Relaxed structures: Sc6Al2N

In Sc6Al2N, a fraction x of the Sc atoms was replaced by Lu. Every composition used one cell of 9 atoms with 6 of these sites, and the atoms and the lattice relaxed.

Sc6Al2N (Fm-3m), relaxed in PBEsol (our DFT code):
{"group": "Fm-3m", "cell": {"a": 8.783}, "sites": [["Al", "8c", 0.25, 0.25, 0.25], ["N", "4a", 0, 0, 0], ["Sc", "24e", 0, 0, 0.2452]]}

Sc6Al2N (Fm-3m), relaxed in N12 (VASP):
{"group": "Fm-3m", "cell": {"a": 8.804}, "sites": [["Al", "8c", 0.25, 0.25, 0.25], ["N", "4a", 0, 0, 0], ["Sc", "24e", 0, 0, 0.2438]]}

Sc6Al2N (Fm-3m), relaxed in r2SCAN+SOC (our DFT code):
{"group": "Fm-3m", "cell": {"a": 8.866}, "sites": [["Al", "8c", 0.25, 0.25, 0.25], ["N", "4a", 0, 0, 0], ["Sc", "24e", 0, 0, 0.2452]]}

Sc6Al2N (Fm-3m), relaxed in HSE06 (our DFT code):
{"group": "Fm-3m", "cell": {"a": 8.869}, "sites": [["Al", "8c", 0.25, 0.25, 0.25], ["N", "4a", 0, 0, 0], ["Sc", "24e", 0, 0, 0.2446]]}

Lu2Sc4Al2N (I4/mmm), relaxed in PBEsol (our DFT code):
{"group": "I4/mmm", "cell": {"a": 6.27, "c": 9.03}, "sites": [["Al", "4d", 0, 0.5, 0.25], ["Lu", "4e", 0, 0, 0.2503], ["N", "2a", 0, 0, 0], ["Sc", "8h", 0.2435, 0.2435, 0]]}

Lu2Sc4Al2N (I4/mmm), relaxed in r2SCAN+SOC (our DFT code):
{"group": "I4/mmm", "cell": {"a": 6.327, "c": 9.106}, "sites": [["Al", "4d", 0, 0.5, 0.25], ["Lu", "4e", 0, 0, 0.2503], ["N", "2a", 0, 0, 0], ["Sc", "8h", 0.2435, 0.2435, 0]]}

Lu2Sc4Al2N (I4/mmm), relaxed in HSE06 (our DFT code):
{"group": "I4/mmm", "cell": {"a": 6.346, "c": 9.167}, "sites": [["Al", "4d", 0, 0.5, 0.25], ["Lu", "4e", 0, 0, 0.2509], ["N", "2a", 0, 0, 0], ["Sc", "8h", 0.2421, 0.2421, 0]]}

Lu3Sc3Al2N (Fmm2), relaxed in N12 (VASP):
{"group": "Fmm2", "cell": {"a": 8.925, "b": 9.181, "c": 9.065}, "sites": [["Al", "8b", 0.25, 0.25, 0.2502], ["Lu", "4a", 0, 0, 0.753], ["Lu", "8c", 0, 0.2483, 0.9989], ["N", "4a", 0, 0, 0.0064], ["Sc", "4a", 0, 0, 0.2435], ["Sc", "8d", 0.2419, 0, 0.9995]]}

Lu3Sc3Al2N (Fmm2), relaxed in r2SCAN+SOC (our DFT code):
{"group": "Fmm2", "cell": {"a": 8.967, "b": 9.154, "c": 9.074}, "sites": [["Al", "8b", 0.25, 0.25, 0.2499], ["Lu", "4a", 0, 0, 0.7524], ["Lu", "8c", 0, 0.2494, 0.9994], ["N", "4a", 0, 0, 0.0052], ["Sc", "4a", 0, 0, 0.2441], ["Sc", "8d", 0.2428, 0, 0.9999]]}

Lu3Sc3Al2N (Fmm2), relaxed in HSE06 (our DFT code):
{"group": "Fmm2", "cell": {"a": 9.002, "b": 9.227, "c": 9.128}, "sites": [["Al", "8b", 0.25, 0.25, 0.2499], ["Lu", "4a", 0, 0, 0.7524], ["Lu", "8c", 0, 0.2499, 0.999], ["N", "4a", 0, 0, 0.0074], ["Sc", "4a", 0, 0, 0.2432], ["Sc", "8d", 0.2408, 0, 0.9997]]}

Lu5ScAl2N (I4mm), relaxed in PBEsol (our DFT code):
{"group": "I4mm", "cell": {"a": 6.475, "c": 9.046}, "sites": [["Al", "4b", 0, 0.5, 0.2499], ["Lu", "2a", 0, 0, 0.7534], ["Lu", "8c", 0.248, 0.248, 0.9995], ["N", "2a", 0, 0, 0.0062], ["Sc", "2a", 0, 0, 0.2428]]}

Lu5ScAl2N (I4mm), relaxed in r2SCAN+SOC (our DFT code):
{"group": "I4mm", "cell": {"a": 6.527, "c": 9.122}, "sites": [["Al", "4b", 0, 0.5, 0.25], ["Lu", "2a", 0, 0, 0.7537], ["Lu", "8c", 0.2479, 0.2479, 0.9994], ["N", "2a", 0, 0, 0.0059], ["Sc", "2a", 0, 0, 0.2426]]}

Lu5ScAl2N (I4mm), relaxed in HSE06 (our DFT code):
{"group": "I4mm", "cell": {"a": 6.595, "c": 9.194}, "sites": [["Al", "4b", 0, 0.5, 0.2501], ["Lu", "2a", 0, 0, 0.7546], ["Lu", "8c", 0.2476, 0.2476, 0.999], ["N", "2a", 0, 0, 0.0089], ["Sc", "2a", 0, 0, 0.2404]]}

Lu6Al2N (Fm-3m), relaxed in PBEsol (our DFT code):
{"group": "Fm-3m", "cell": {"a": 9.187}, "sites": [["Al", "8c", 0.25, 0.25, 0.25], ["Lu", "24e", 0, 0, 0.2472], ["N", "4a", 0, 0, 0]]}

Lu6Al2N (Fm-3m), relaxed in N12 (VASP):
{"group": "Fm-3m", "cell": {"a": 9.302}, "sites": [["Al", "8c", 0.25, 0.25, 0.25], ["Lu", "24e", 0, 0, 0.2464], ["N", "4a", 0, 0, 0]]}

Lu6Al2N (Fm-3m), relaxed in r2SCAN+SOC (our DFT code):
{"group": "Fm-3m", "cell": {"a": 9.259}, "sites": [["Al", "8c", 0.25, 0.25, 0.25], ["Lu", "24e", 0, 0, 0.2471], ["N", "4a", 0, 0, 0]]}

Lu6Al2N (Fm-3m), relaxed in HSE06 (our DFT code):
{"group": "Fm-3m", "cell": {"a": 9.362}, "sites": [["Al", "8c", 0.25, 0.25, 0.25], ["Lu", "24e", 0, 0, 0.2463], ["N", "4a", 0, 0, 0]]}
